Relaxed structures: HfSiC2

The Si and Hf atoms of HfSiC2 were arranged in different patterns on the sites that they share. All patterns used one cell of 16 atoms with 8 of these sites, and the atoms and the lattice relaxed.

HfSiC2 (P3m1), P3m1 order with 25% unlike pairs, relaxed in PBEsol (ABINIT):
{"group": "P3m1", "cell": {"a": 3.292, "c": 11.046}, "sites": [["C", "1a", 0, 0, 0.2476], ["C", "1b", "1/3", "2/3", 0.7493], ["C", "1c", "2/3", "1/3", 0.525], ["C", "1c", "2/3", "1/3", 0.9723], ["Hf", "1a", 0, 0, 0.0516], ["Hf", "1c", "2/3", "1/3", 0.3245], ["Si", "1b", "1/3", "2/3", 0.5757], ["Si", "1c", "2/3", "1/3", 0.8019]]}

HfSiC2 (P3m1), P3m1 order with 25% unlike pairs, relaxed in optB88-vdW (CP2K):
{"group": "P3m1", "cell": {"a": 3.309, "c": 11.062}, "sites": [["C", "1a", 0, 0, 0.2478], ["C", "1b", "1/3", "2/3", 0.5237], ["C", "1b", "1/3", "2/3", 0.9735], ["C", "1c", "2/3", "1/3", 0.7493], ["Hf", "1a", 0, 0, 0.0518], ["Hf", "1b", "1/3", "2/3", 0.3234], ["Si", "1b", "1/3", "2/3", 0.8032], ["Si", "1c", "2/3", "1/3", 0.5752]]}

HfSiC2 (P63mc), P3m1 order with 50% unlike pairs, relaxed in PBEsol (ABINIT):
{"group": "P6_3mc", "cell": {"a": 3.281, "c": 11.109}, "sites": [["C", "2a", 0, 0, 0.016], ["C", "2b", "1/3", "2/3", 0.2376], ["Hf", "2b", "1/3", "2/3", 0.4359], ["Si", "2a", 0, 0, 0.1865]]}

HfSiC2 (P63mc), P3m1 order with 50% unlike pairs, relaxed in optB88-vdW (CP2K):
{"group": "P6_3mc", "cell": {"a": 3.298, "c": 11.122}, "sites": [["C", "2a", 0, 0, 0.4845], ["C", "2b", "1/3", "2/3", 0.2621], ["Hf", "2b", "1/3", "2/3", 0.0636], ["Si", "2a", 0, 0, 0.3139]]}

HfSiC2 (P3m1), P3m1 order with 38% unlike pairs, relaxed in PBEsol (ABINIT):
{"group": "P3m1", "cell": {"a": 3.3, "c": 22.003}, "sites": [["C", "1a", 0, 0, 0.1266], ["C", "1a", 0, 0, 0.6249], ["C", "1b", "1/3", "2/3", 0.3746], ["C", "1b", "1/3", "2/3", 0.8763], ["C", "1c", "2/3", "1/3", 0.2356], ["C", "1c", "2/3", "1/3", 0.5129], ["C", "1c", "2/3", "1/3", 0.7645], ["C", "1c", "2/3", "1/3", 0.9889], ["Hf", "1a", 0, 0, 0.7252], ["Hf", "1b", "1/3", "2/3", 0.4732], ["Hf", "1c", "2/3", "1/3", 0.0894], ["Hf", "1c", "2/3", "1/3", 0.3365], ["Si", "1a", 0, 0, 0.2106], ["Si", "1b", "1/3", "2/3", 0.9635], ["Si", "1c", "2/3", "1/3", 0.5992], ["Si", "1c", "2/3", "1/3", 0.8502]]}

HfSiC2 (P3m1), P3m1 order with 38% unlike pairs, relaxed in optB88-vdW (CP2K):
{"group": "P3m1", "cell": {"a": 3.316, "c": 22.041}, "sites": [["C", "1a", 0, 0, 0.1268], ["C", "1a", 0, 0, 0.6247], ["C", "1b", "1/3", "2/3", 0.3744], ["C", "1b", "1/3", "2/3", 0.8764], ["C", "1c", "2/3", "1/3", 0.2362], ["C", "1c", "2/3", "1/3", 0.5122], ["C", "1c", "2/3", "1/3", 0.764], ["C", "1c", "2/3", "1/3", 0.9896], ["Hf", "1a", 0, 0, 0.725], ["Hf", "1b", "1/3", "2/3", 0.4728], ["Hf", "1c", "2/3", "1/3", 0.09], ["Hf", "1c", "2/3", "1/3", 0.3369], ["Si", "1a", 0, 0, 0.2109], ["Si", "1b", "1/3", "2/3", 0.9639], ["Si", "1c", "2/3", "1/3", 0.5986], ["Si", "1c", "2/3", "1/3", 0.8496]]}

HfSiC2 (P3m1), P3m1 order with 12% unlike pairs, unstable to distortion according to a learned potential, relaxed in PBEsol (ABINIT):
{"group": "P3m1", "cell": {"a": 3.298, "c": 21.986}, "sites": [["C", "1a", 0, 0, 0.1245], ["C", "1a", 0, 0, 0.6274], ["C", "1b", "1/3", "2/3", 0.3499], ["C", "1b", "1/3", "2/3", 0.9013], ["C", "1c", "2/3", "1/3", 0.0119], ["C", "1c", "2/3", "1/3", 0.2379], ["C", "1c", "2/3", "1/3", 0.489], ["C", "1c", "2/3", "1/3", 0.7638], ["Hf", "1a", 0, 0, 0.7255], ["Hf", "1b", "1/3", "2/3", 0.4504], ["Hf", "1c", "2/3", "1/3", 0.5878], ["Hf", "1c", "2/3", "1/3", 0.8623], ["Si", "1a", 0, 0, 0.2115], ["Si", "1b", "1/3", "2/3", 0.9853], ["Si", "1c", "2/3", "1/3", 0.0985], ["Si", "1c", "2/3", "1/3", 0.3249]]}

HfSiC2 (P3m1), P3m1 order with 12% unlike pairs, unstable to distortion according to a learned potential, relaxed in optB88-vdW (CP2K):
{"group": "P3m1", "cell": {"a": 3.314, "c": 22.024}, "sites": [["C", "1a", 0, 0, 0.1246], ["C", "1a", 0, 0, 0.6273], ["C", "1b", "1/3", "2/3", 0.3511], ["C", "1b", "1/3", "2/3", 0.9002], ["C", "1c", "2/3", "1/3", 0.0114], ["C", "1c", "2/3", "1/3", 0.2387], ["C", "1c", "2/3", "1/3", 0.4896], ["C", "1c", "2/3", "1/3", 0.7631], ["Hf", "1a", 0, 0, 0.7253], ["Hf", "1b", "1/3", "2/3", 0.4515], ["Hf", "1c", "2/3", "1/3", 0.5883], ["Hf", "1c", "2/3", "1/3", 0.8616], ["Si", "1a", 0, 0, 0.2117], ["Si", "1b", "1/3", "2/3", 0.9842], ["Si", "1c", "2/3", "1/3", 0.0979], ["Si", "1c", "2/3", "1/3", 0.3257]]}
